Crystal record: MgCd2Pb3O6 (Imm2)

MgCd2Pb3O6 was built from CdSnO2 (P4mm; itself made from SnO by substitution) by replacing Sn by Pb, then replacing 33.3% of the Cd by Mg in an ordered pattern.

r2SCAN+rVV10: meta-GGA DFT (our DFT code), gave the structure
rVV10: plane-wave DFT (our DFT code), relaxed for itself

Computing times, on virtual CPUs of a shared Intel Xeon (Granite Rapids) server
Method | k-points | One run
r2SCAN+rVV10 (our DFT code) | 3×3×3 | 85 s on 6 CPUs
r2SCAN+rVV10 (VASP) | 3×3×3 | not given
rVV10 (our DFT code) | 3×3×3 | 3 min on 2 CPUs
One run is the wall time to compute the 24-atom cell from scratch, at fixed geometry with those k-points, plus any analysis of its bands, orbitals and charges, which differs between methods.

A machine-learned potential finds that this structure, once disturbed, distorts and gains at least 38 meV per atom. Spin-orbit coupling is left out of the properties listed below, though the crystal holds Pb.

Property | r2SCAN+rVV10 | rVV10
Band gap (eV) | 0.65 | 0.24
Formation energy (eV/atom) | −1.306 | −1.273
Volume per atom (Å³) | 17.57 | 18.44
Harmonic-mean electron mass (m_e) | 0.388 | n/a
Harmonic-mean hole mass (m_e) | 1.05 | n/a

In r2SCAN+rVV10 the gap is direct in this ordered cell; the valence edge is mainly O p.

Orthorhombic, Imm2 (No. 44), with a = 5.828 Å, b = 5.828 Å, c = 24.832 Å
O 8e (0.259, 0.259, 0.4961), 8e (0.250, 0.250, 0.3328), 8e (0.240, 0.260, 0.1679)
Mg 2a (0, 0, 0.9817), 2b (0, 1/2, 0.1769)
Cd 2a (0, 0, 0.4708), 2b (1/2, 0, 0.1896), 2a (0, 0, 0.6410), 2a (0, 0, 0.1413)
Pb 2b (0, 1/2, 0.3782), 2b (1/2, 0, 0.3783), 2a (0, 0, 0.7865), 2a (0, 0, 0.2865), 2b (0, 1/2, 0.0407), 2b (1/2, 0, 0.0413)

Mg has 4 O at 1.99 to 2.02 Å; Cd has 4 O at 2.17 to 2.22 Å; Pb has 4 O at 2.34 to 2.36 Å.